Relaxed structures: GaBiS

Biaxial strain was applied to GaBiS in the (100) plane. Positive strain is tensile. Indices refer to the conventional cell of the ordered crystal (C2/m). The atoms and the rest of the lattice relaxed, so that the only stress is the imposed one.

GaBiS (C2/m), relaxed in HSE06+D3 (VASP):
{"group": "C2/m", "cell": {"a": 12.252, "b": 3.882, "c": 7.525, "beta": 111.2}, "sites": [["Bi", "4i", 0.1516, 0, 0.4378], ["Ga", "4i", 0.186, 0, 0.1046], ["S", "4i", 0.1236, 0.5, 0.905]]}

GaBiS (C2/m), -0.5% biaxial strain in the (100) plane, relaxed in HSE06+D3 (VASP):
{"group": "C2/m", "cell": {"a": 12.28, "b": 3.863, "c": 7.487, "beta": 110.93}, "sites": [["Bi", "4i", 0.1517, 0, 0.4395], ["Ga", "4i", 0.1854, 0, 0.1042], ["S", "4i", 0.1238, 0.5, 0.9033]]}

GaBiS (C2/m), -0.5% biaxial strain in the (100) plane, relaxed in rev-vdW-DF2 (VASP):
{"group": "C2/m", "cell": {"a": 12.055, "b": 3.902, "c": 7.396, "beta": 112.25}, "sites": [["Bi", "4i", 0.1471, 0, 0.4419], ["Ga", "4i", 0.1796, 0, 0.0992], ["S", "4i", 0.1186, 0.5, 0.8893]]}

GaBiS (C2/m), -0.5% biaxial strain in the (100) plane, relaxed in r2SCAN+D3(BJ) (VASP):
{"group": "C2/m", "cell": {"a": 12.084, "b": 3.87, "c": 7.394, "beta": 111.49}, "sites": [["Bi", "4i", 0.1491, 0, 0.4406], ["Ga", "4i", 0.1819, 0, 0.1012], ["S", "4i", 0.1212, 0.5, 0.8966]]}

GaBiS (C2/m), +0.5% biaxial strain in the (100) plane, relaxed in HSE06+D3 (VASP):
{"group": "C2/m", "cell": {"a": 12.227, "b": 3.902, "c": 7.562, "beta": 111.46}, "sites": [["Bi", "4i", 0.1515, 0, 0.4362], ["Ga", "4i", 0.1866, 0, 0.105], ["S", "4i", 0.1234, 0.5, 0.9067]]}

GaBiS (C2/m), +0.5% biaxial strain in the (100) plane, relaxed in rev-vdW-DF2 (VASP):
{"group": "C2/m", "cell": {"a": 11.988, "b": 3.941, "c": 7.47, "beta": 112.72}, "sites": [["Bi", "4i", 0.1467, 0, 0.4387], ["Ga", "4i", 0.1807, 0, 0.1002], ["S", "4i", 0.118, 0.5, 0.8929]]}

GaBiS (C2/m), +0.5% biaxial strain in the (100) plane, relaxed in r2SCAN+D3(BJ) (VASP):
{"group": "C2/m", "cell": {"a": 12.037, "b": 3.909, "c": 7.468, "beta": 112.04}, "sites": [["Bi", "4i", 0.1489, 0, 0.4372], ["Ga", "4i", 0.1833, 0, 0.102], ["S", "4i", 0.1208, 0.5, 0.9]]}

GaBiS (C2/m), +1% biaxial strain in the (100) plane, relaxed in HSE06+D3 (VASP):
{"group": "C2/m", "cell": {"a": 12.202, "b": 3.921, "c": 7.6, "beta": 111.73}, "sites": [["Bi", "4i", 0.1514, 0, 0.4345], ["Ga", "4i", 0.1872, 0, 0.1053], ["S", "4i", 0.1233, 0.5, 0.9084]]}

GaBiS (C2/m), +1% biaxial strain in the (100) plane, relaxed in rev-vdW-DF2 (VASP):
{"group": "C2/m", "cell": {"a": 11.956, "b": 3.961, "c": 7.508, "beta": 112.96}, "sites": [["Bi", "4i", 0.1465, 0, 0.4371], ["Ga", "4i", 0.1815, 0, 0.1009], ["S", "4i", 0.1177, 0.5, 0.895]]}

GaBiS (C2/m), +1% biaxial strain in the (100) plane, relaxed in r2SCAN+D3(BJ) (VASP):
{"group": "C2/m", "cell": {"a": 12.013, "b": 3.928, "c": 7.505, "beta": 112.3}, "sites": [["Bi", "4i", 0.1488, 0, 0.4356], ["Ga", "4i", 0.1838, 0, 0.1023], ["S", "4i", 0.1206, 0.5, 0.9016]]}

GaBiS (C2/m), +1% biaxial strain in the (100) plane, other dimensions held, relaxed in HSE06+D3 (VASP):
{"group": "C2/m", "cell": {"a": 12.271, "b": 3.921, "c": 7.6, "beta": 111.38}, "sites": [["Bi", "4i", 0.1522, 0, 0.4354], ["Ga", "4i", 0.1876, 0, 0.1058], ["S", "4i", 0.1242, 0.5, 0.9097]]}

GaBiS (C2/m), +1% biaxial strain in the (100) plane, other dimensions held, relaxed in rev-vdW-DF2 (VASP):
{"group": "C2/m", "cell": {"a": 12.039, "b": 3.961, "c": 7.508, "beta": 112.68}, "sites": [["Bi", "4i", 0.1474, 0, 0.4378], ["Ga", "4i", 0.1817, 0, 0.1009], ["S", "4i", 0.1188, 0.5, 0.8955]]}

GaBiS (C2/m), +1% biaxial strain in the (100) plane, other dimensions held, relaxed in r2SCAN+D3(BJ) (VASP):
{"group": "C2/m", "cell": {"a": 12.083, "b": 3.928, "c": 7.505, "beta": 111.99}, "sites": [["Bi", "4i", 0.1495, 0, 0.4363], ["Ga", "4i", 0.1843, 0, 0.1026], ["S", "4i", 0.1215, 0.5, 0.9025]]}
